Orthorhombic SnSi2N4 from first principles

SnSi2N4 was modelled from GeSi2N4 (Imma; itself made from Si3N4 by substitution) by replacing Ge by Sn.

Structure relaxed by r2SCAN in the program VASP. Also run on that structure: the hybrid PBE0@PBE (GPAW). Relaxed separately: PBEsol (VASP).

Computing times, on virtual CPUs of a shared Intel Xeon server
Method | k-points | One run
r2SCAN (VASP) | 6×6×6 | not given
r2SCAN (GPAW) | 6×6×6 | 5.6 min on 8 CPUs
PBEsol (VASP) | 6×6×6 | not given
r2SCAN+rVV10 (VASP) | 6×6×6 | not given
PBE0@PBE (GPAW) | 3×3×3 | 3 min on 4 CPUs
One run is the wall time to compute the 14-atom cell from scratch, at fixed geometry with those k-points, plus any analysis of its bands, orbitals and charges, which differs between methods.

The crystal is orthorhombic (Imma). Its primitive cell in extended XYZ format, in Å:
14
Lattice="-2.9174 4.0856 2.8977 2.9174 4.0856 -2.8977 -2.9174 -4.0856 -2.8977" pbc="T T T"
N -4.279 -0.066 -1.449
N 0 2.179 -2.948
N -1.362 4.151 -1.449
N -2.917 -1.907 -2.848
N -1.556 -0.066 -1.449
N 0 5.993 -0.05
N 1.362 4.151 -1.449
N -2.917 1.907 0.05
Si -2.917 0 0
Si 0 4.086 0
Si 0 1.099 -4.347
Si -2.917 2.987 1.449
Sn 1.459 2.043 -1.449
Sn -1.459 2.043 -1.449

Property | Method and value
Band gap (eV) | r2SCAN gives 2.31, PBE0@PBE gives 3.72, PBEsol gives 1.68
Formation energy (eV/atom) | r2SCAN gives −0.508, PBEsol gives −0.536
Volume per atom (Å³) | r2SCAN gives 9.87, PBEsol gives 9.89
Harmonic-mean electron mass (m_e) | r2SCAN gives 0.368, PBEsol gives 0.378

In r2SCAN the gap is direct; the valence edge is mainly N p. In GPAW, r2SCAN gives a formation energy of −0.443 eV/atom. The tight-binding model GFN1-xTB disagrees on the harmonic-mean electron mass, giving 0.224 m_e.

At 0 K, the machine-learned potential PET-MAD-S 1.6+D3(BJ) finds no imaginary vibration at the zone centre.